Relaxed structures: Y3Sc3InN7

In Y3Sc3InN7, one Sc atom in 9 (site 2 of 3) was replaced by Ga or Pb. All runs used one cell of 42 atoms, in which the atoms and the lattice relaxed.

Y3Sc3InN7 (R3m), relaxed in PBEsol (Quantum ESPRESSO):
{"group": "R3m", "cell": {"a": 3.31, "c": 56.077}, "sites": [["In", "3a", 0, 0, 0.5727], ["N", "3a", 0, 0, 0.0698], ["N", "3a", 0, 0, 0.2155], ["N", "3a", 0, 0, 0.3581], ["N", "3a", 0, 0, 0.499], ["N", "3a", 0, 0, 0.6463], ["N", "3a", 0, 0, 0.7815], ["N", "3a", 0, 0, 0.9299], ["Sc", "3a", 0, 0, 0.0023], ["Sc", "3a", 0, 0, 0.4255], ["Sc", "3a", 0, 0, 0.7139], ["Y", "3a", 0, 0, 0.1402], ["Y", "3a", 0, 0, 0.2875], ["Y", "3a", 0, 0, 0.8579]]}

Ga substituting for Sc (site 2 of 3) in Y3Sc3InN7 (R3m), 1 in 9, relaxed in PBEsol (Quantum ESPRESSO):
42
Lattice="-0.0001 -5.7286 -0.0001 -4.9611 -2.8644 0.0001 1.654 -0.9549 -18.6354" pbc="T T T"
Sc -1.663 -6.678 -18.493
Sc -3.298 -3.814 -18.493
Sc 0 -3.83 -18.493
N -3.307 -7.638 -17.247
N -1.653 -4.774 -17.247
N 0 -1.91 -17.219
Sc 0 -5.75 -15.967
Sc -3.326 -5.718 -15.966
Sc -1.635 -2.854 -15.966
N -1.663 -6.678 -14.727
N -3.297 -3.813 -14.728
N 0 -3.831 -14.728
Sc -3.307 -7.638 -13.492
Sc -1.654 -4.774 -13.492
Ga 0 -1.909 -13.419
N -3.301 -5.732 -12.228
N 0 -5.721 -12.229
N -1.66 -2.868 -12.229
Y -1.653 -6.684 -10.823
Y -3.308 -3.82 -10.823
Y 0 -3.818 -10.823
N -3.307 -7.638 -9.392
N -1.653 -4.774 -9.392
N 0 -1.91 -9.403
Y -3.307 -5.729 -7.956
Y 0 -5.728 -7.957
Y -1.654 -2.865 -7.957
N -1.653 -6.684 -6.599
N -3.307 -3.819 -6.599
N 0 -3.819 -6.599
In -3.307 -7.638 -5.258
In -1.654 -4.774 -5.258
In 0 -1.909 -5.257
N -3.307 -5.729 -3.925
N -0.001 -5.729 -3.925
N -1.654 -2.864 -3.925
Y -1.654 -6.683 -2.55
Y -3.307 -3.819 -2.558
Y 0 -3.819 -2.558
N -3.307 -7.638 -1.132
N -1.654 -4.774 -1.132
N 0 -1.909 -1.132

Pb substituting for Sc (site 2 of 3) in Y3Sc3InN7 (R3m), 1 in 9, relaxed in PBEsol (Quantum ESPRESSO):
42
Lattice="0.0001 -5.7717 -0.0001 -4.9985 -2.8858 0.0001 1.6669 -0.9624 -18.7338" pbc="T T T"
Sc -1.671 -6.731 -18.632
Sc 0.002 -3.856 -18.632
Sc -3.324 -3.845 -18.632
N -3.331 -7.696 -17.391
N -1.665 -4.81 -17.391
N 0.001 -1.925 -17.34
Sc -3.326 -5.775 -16.12
Sc 0.002 -5.767 -16.119
Sc -1.669 -2.89 -16.119
N -1.786 -6.664 -14.868
N 0.001 -3.987 -14.869
N -3.211 -3.779 -14.868
Sc -3.332 -7.696 -13.553
Sc -1.666 -4.81 -13.553
Pb 0 -1.924 -13.532
N -3.224 -5.834 -12.217
N 0 -5.647 -12.216
N -1.774 -2.948 -12.216
Y -1.666 -6.734 -10.812
Y -3.334 -3.848 -10.812
Y -0.001 -3.847 -10.812
N -3.333 -7.695 -9.391
N -1.666 -4.809 -9.391
N 0 -1.924 -9.411
Y -3.331 -5.773 -7.958
Y 0 -5.769 -7.959
Y -1.669 -2.887 -7.958
N -1.666 -6.734 -6.612
N -3.333 -3.848 -6.612
N -0.001 -3.847 -6.612
In -3.332 -7.695 -5.272
In -1.666 -4.81 -5.272
In 0 -1.924 -5.273
N -3.331 -5.772 -3.947
N 0.001 -5.772 -3.947
N -1.665 -2.886 -3.947
Y -1.666 -6.734 -2.578
Y -3.332 -3.848 -2.585
Y 0.001 -3.848 -2.585
N -3.33 -7.695 -1.166
N -1.666 -4.812 -1.166
N -0.001 -1.923 -1.166
